Relaxed structures: Cd2ZnSSe2

In Cd2ZnSSe2, every Cd atom was replaced by Mg, Sn, Hg or Pb. Each began in the structure of Cd2ZnSSe2, and the atoms and the lattice relaxed within its symmetry.

Cd2ZnSSe2 (P3m1), relaxed in r2SCAN+rVV10+SOC:
{"group": "P3m1", "cell": {"a": 4.123, "c": 20.548}, "sites": [["Cd", "1a", 0, 0, 0.1808], ["Cd", "1a", 0, 0, 0.5007], ["Cd", "1a", 0, 0, 0.8235], ["Cd", "1c", "2/3", "1/3", 0.0021], ["S", "1a", 0, 0, 0.624], ["S", "1c", "2/3", "1/3", 0.4586], ["Se", "1a", 0, 0, 0.3088], ["Se", "1a", 0, 0, 0.951], ["Se", "1c", "2/3", "1/3", 0.1295], ["Se", "1c", "2/3", "1/3", 0.7729], ["Zn", "1c", "2/3", "1/3", 0.3456], ["Zn", "1c", "2/3", "1/3", 0.6541]]}

Mg2ZnSSe2 (P3m1), relaxed in r2SCAN:
{"group": "P3m1", "cell": {"a": 4.073, "c": 19.983}, "sites": [["Mg", "1a", 0, 0, 0.1757], ["Mg", "1a", 0, 0, 0.4993], ["Mg", "1a", 0, 0, 0.8244], ["Mg", "1c", "2/3", "1/3", 0.0001], ["S", "1a", 0, 0, 0.6224], ["S", "1c", "2/3", "1/3", 0.4625], ["Se", "1a", 0, 0, 0.305], ["Se", "1a", 0, 0, 0.9533], ["Se", "1c", "2/3", "1/3", 0.1289], ["Se", "1c", "2/3", "1/3", 0.7786], ["Zn", "1c", "2/3", "1/3", 0.3458], ["Zn", "1c", "2/3", "1/3", 0.6556]]}

Mg2ZnSSe2 (P3m1), relaxed in PBEsol:
{"group": "P3m1", "cell": {"a": 4.056, "c": 19.947}, "sites": [["Mg", "1a", 0, 0, 0.1767], ["Mg", "1a", 0, 0, 0.4994], ["Mg", "1a", 0, 0, 0.8239], ["Mg", "1c", "2/3", "1/3", 0.0003], ["S", "1a", 0, 0, 0.6226], ["S", "1c", "2/3", "1/3", 0.4625], ["Se", "1a", 0, 0, 0.3061], ["Se", "1a", 0, 0, 0.9527], ["Se", "1c", "2/3", "1/3", 0.1291], ["Se", "1c", "2/3", "1/3", 0.7773], ["Zn", "1c", "2/3", "1/3", 0.3463], ["Zn", "1c", "2/3", "1/3", 0.6548]]}

Mg2ZnSSe2 (P3m1), relaxed in r2SCAN+rVV10+SOC:
{"group": "P3m1", "cell": {"a": 4.057, "c": 19.929}, "sites": [["Mg", "1a", 0, 0, 0.1759], ["Mg", "1a", 0, 0, 0.4994], ["Mg", "1a", 0, 0, 0.8244], ["Mg", "1c", "2/3", "1/3", 0.0003], ["S", "1a", 0, 0, 0.6224], ["S", "1c", "2/3", "1/3", 0.4625], ["Se", "1a", 0, 0, 0.3051], ["Se", "1a", 0, 0, 0.9531], ["Se", "1c", "2/3", "1/3", 0.1289], ["Se", "1c", "2/3", "1/3", 0.7783], ["Zn", "1c", "2/3", "1/3", 0.3458], ["Zn", "1c", "2/3", "1/3", 0.6554]]}

Sn2ZnSSe2 (P3m1), unstable to distortion according to a learned potential, relaxed in PBEsol:
{"group": "P3m1", "cell": {"a": 3.866, "c": 27.389}, "sites": [["S", "1a", 0, 0, 0.6348], ["S", "1c", "2/3", "1/3", 0.4482], ["Se", "1a", 0, 0, 0.3298], ["Se", "1a", 0, 0, 0.9427], ["Se", "1c", "2/3", "1/3", 0.1355], ["Se", "1c", "2/3", "1/3", 0.7504], ["Sn", "1a", 0, 0, 0.193], ["Sn", "1a", 0, 0, 0.5003], ["Sn", "1a", 0, 0, 0.8077], ["Sn", "1c", "2/3", "1/3", 0.0001], ["Zn", "1c", "2/3", "1/3", 0.3576], ["Zn", "1c", "2/3", "1/3", 0.6516]]}

Sn2ZnSSe2 (P3m1), unstable to distortion according to a learned potential, relaxed in r2SCAN+rVV10+SOC:
{"group": "P3m1", "cell": {"a": 3.874, "c": 27.884}, "sites": [["S", "1a", 0, 0, 0.6357], ["S", "1c", "2/3", "1/3", 0.4486], ["Se", "1a", 0, 0, 0.3317], ["Se", "1a", 0, 0, 0.9433], ["Se", "1c", "2/3", "1/3", 0.1369], ["Se", "1c", "2/3", "1/3", 0.7501], ["Sn", "1a", 0, 0, 0.193], ["Sn", "1a", 0, 0, 0.4993], ["Sn", "1a", 0, 0, 0.8061], ["Sn", "1c", "2/3", "1/3", 0.9993], ["Zn", "1c", "2/3", "1/3", 0.3574], ["Zn", "1c", "2/3", "1/3", 0.6503]]}

Hg2ZnSSe2 (P3m1), relaxed in r2SCAN:
{"group": "P3m1", "cell": {"a": 4.159, "c": 20.836}, "sites": [["Hg", "1a", 0, 0, 0.1829], ["Hg", "1a", 0, 0, 0.5015], ["Hg", "1a", 0, 0, 0.8238], ["Hg", "1c", "2/3", "1/3", 0.0032], ["S", "1a", 0, 0, 0.6241], ["S", "1c", "2/3", "1/3", 0.4572], ["Se", "1a", 0, 0, 0.3096], ["Se", "1a", 0, 0, 0.95], ["Se", "1c", "2/3", "1/3", 0.1293], ["Se", "1c", "2/3", "1/3", 0.7711], ["Zn", "1c", "2/3", "1/3", 0.3456], ["Zn", "1c", "2/3", "1/3", 0.6534]]}

Hg2ZnSSe2 (P3m1), relaxed in PBEsol:
{"group": "P3m1", "cell": {"a": 4.133, "c": 20.632}, "sites": [["Hg", "1a", 0, 0, 0.1826], ["Hg", "1a", 0, 0, 0.5012], ["Hg", "1a", 0, 0, 0.8236], ["Hg", "1c", "2/3", "1/3", 0.003], ["S", "1a", 0, 0, 0.6242], ["S", "1c", "2/3", "1/3", 0.4578], ["Se", "1a", 0, 0, 0.3097], ["Se", "1a", 0, 0, 0.9503], ["Se", "1c", "2/3", "1/3", 0.1295], ["Se", "1c", "2/3", "1/3", 0.7715], ["Zn", "1c", "2/3", "1/3", 0.3455], ["Zn", "1c", "2/3", "1/3", 0.653]]}

Hg2ZnSSe2 (P3m1), relaxed in r2SCAN+rVV10+SOC:
{"group": "P3m1", "cell": {"a": 4.121, "c": 20.703}, "sites": [["Hg", "1a", 0, 0, 0.1829], ["Hg", "1a", 0, 0, 0.5017], ["Hg", "1a", 0, 0, 0.8243], ["Hg", "1c", "2/3", "1/3", 0.0035], ["S", "1a", 0, 0, 0.624], ["S", "1c", "2/3", "1/3", 0.4572], ["Se", "1a", 0, 0, 0.3091], ["Se", "1a", 0, 0, 0.9501], ["Se", "1c", "2/3", "1/3", 0.1291], ["Se", "1c", "2/3", "1/3", 0.7712], ["Zn", "1c", "2/3", "1/3", 0.3453], ["Zn", "1c", "2/3", "1/3", 0.6532]]}

Pb2ZnSSe2 (P3m1), unstable to distortion according to a learned potential, relaxed in PBEsol:
{"group": "P3m1", "cell": {"a": 4.011, "c": 25.804}, "sites": [["Pb", "1a", 0, 0, 0.1943], ["Pb", "1a", 0, 0, 0.5029], ["Pb", "1a", 0, 0, 0.8129], ["Pb", "1c", "2/3", "1/3", 0.0037], ["S", "1a", 0, 0, 0.6325], ["S", "1c", "2/3", "1/3", 0.4478], ["Se", "1a", 0, 0, 0.3263], ["Se", "1a", 0, 0, 0.9421], ["Se", "1c", "2/3", "1/3", 0.1324], ["Se", "1c", "2/3", "1/3", 0.7517], ["Zn", "1c", "2/3", "1/3", 0.3536], ["Zn", "1c", "2/3", "1/3", 0.6514]]}

Pb2ZnSSe2 (P3m1), unstable to distortion according to a learned potential, relaxed in r2SCAN+rVV10+SOC:
{"group": "P3m1", "cell": {"a": 3.985, "c": 26.434}, "sites": [["Pb", "1a", 0, 0, 0.1945], ["Pb", "1a", 0, 0, 0.5022], ["Pb", "1a", 0, 0, 0.8111], ["Pb", "1c", "2/3", "1/3", 0.0029], ["S", "1a", 0, 0, 0.6335], ["S", "1c", "2/3", "1/3", 0.4477], ["Se", "1a", 0, 0, 0.3281], ["Se", "1a", 0, 0, 0.9423], ["Se", "1c", "2/3", "1/3", 0.1337], ["Se", "1c", "2/3", "1/3", 0.7509], ["Zn", "1c", "2/3", "1/3", 0.3541], ["Zn", "1c", "2/3", "1/3", 0.6508]]}

Mg2ZnSSe2 (P3m1), held on the lattice of Cd2ZnSSe2, relaxed in r2SCAN:
{"group": "P3m1", "cell": {"a": 4.149, "c": 20.619}, "sites": [["Mg", "1a", 0, 0, 0.1759], ["Mg", "1a", 0, 0, 0.4996], ["Mg", "1a", 0, 0, 0.8243], ["Mg", "1c", "2/3", "1/3", 0.0002], ["S", "1a", 0, 0, 0.622], ["S", "1c", "2/3", "1/3", 0.4618], ["Se", "1a", 0, 0, 0.3051], ["Se", "1a", 0, 0, 0.953], ["Se", "1c", "2/3", "1/3", 0.1288], ["Se", "1c", "2/3", "1/3", 0.7783], ["Zn", "1c", "2/3", "1/3", 0.3464], ["Zn", "1c", "2/3", "1/3", 0.6566]]}

Mg2ZnSSe2 (P3m1), held on the lattice of Cd2ZnSSe2, relaxed in PBEsol:
{"group": "P3m1", "cell": {"a": 4.116, "c": 20.453}, "sites": [["Mg", "1a", 0, 0, 0.1768], ["Mg", "1a", 0, 0, 0.4996], ["Mg", "1a", 0, 0, 0.8238], ["Mg", "1c", "2/3", "1/3", 0.0004], ["S", "1a", 0, 0, 0.6222], ["S", "1c", "2/3", "1/3", 0.4618], ["Se", "1a", 0, 0, 0.3061], ["Se", "1a", 0, 0, 0.9525], ["Se", "1c", "2/3", "1/3", 0.129], ["Se", "1c", "2/3", "1/3", 0.777], ["Zn", "1c", "2/3", "1/3", 0.3468], ["Zn", "1c", "2/3", "1/3", 0.6557]]}

Mg2ZnSSe2 (P3m1), held on the lattice of Cd2ZnSSe2, relaxed in r2SCAN+rVV10+SOC:
{"group": "P3m1", "cell": {"a": 4.123, "c": 20.549}, "sites": [["Mg", "1a", 0, 0, 0.1762], ["Mg", "1a", 0, 0, 0.4997], ["Mg", "1a", 0, 0, 0.8244], ["Mg", "1c", "2/3", "1/3", 0.0004], ["S", "1a", 0, 0, 0.622], ["S", "1c", "2/3", "1/3", 0.4617], ["Se", "1a", 0, 0, 0.3051], ["Se", "1a", 0, 0, 0.9528], ["Se", "1c", "2/3", "1/3", 0.1288], ["Se", "1c", "2/3", "1/3", 0.7779], ["Zn", "1c", "2/3", "1/3", 0.3464], ["Zn", "1c", "2/3", "1/3", 0.6564]]}
